Relaxed structures: ZnSiO3

One point defect at a time was put into ZnSiO3: O vacancy (site 2 of 3); Cu interstitial. The perfect cell has 30 atoms. Its lattice was held, and the atoms relaxed.

A neutral Cu interstitial in ZnSiO3 (P-1), 30-atom cell, relaxed in PBEsol (VASP):
31
Lattice="1.0113 -2.8771 -5.3304 7.6811 1.4385 0.7985 -1.0113 -5.7542 5.3304" pbc="T T T"
Cu 1.472 -2.891 -3.703
Si 6.683 -1.434 -3.655
Zn 3.449 -1.468 -3.358
O 7.55 -2.841 -3.293
O 5.399 -1.438 -2.651
O 3.208 -5.762 -1.859
O 3.264 -2.888 -1.684
Zn 5.126 -5.741 -1.18
O 1.071 -4.328 -1.172
O 1.072 -1.419 -1.152
Zn 5.047 -0.011 -1.162
Zn 5.195 -2.879 -1.147
Si 1.893 -5.754 -0.87
Si 1.849 -2.879 -0.832
O 5.47 -4.325 0.13
O 5.51 -1.427 0.113
O 2.639 -0.021 0.566
O 2.359 -5.749 0.673
O 2.134 -2.861 0.762
Si 5.804 -4.301 1.712
Si 5.808 -1.453 1.7
O 6.545 -5.787 2.031
Zn 2.531 -4.308 1.968
O 6.606 -2.877 2.045
Zn 2.491 -1.411 2.031
O 4.477 -4.312 2.682
O 4.472 -1.441 2.664
O 2.156 -5.747 3.365
O 0.08 -4.322 4.188
Si 0.902 -5.752 4.431
O 4.331 -4.313 5.436
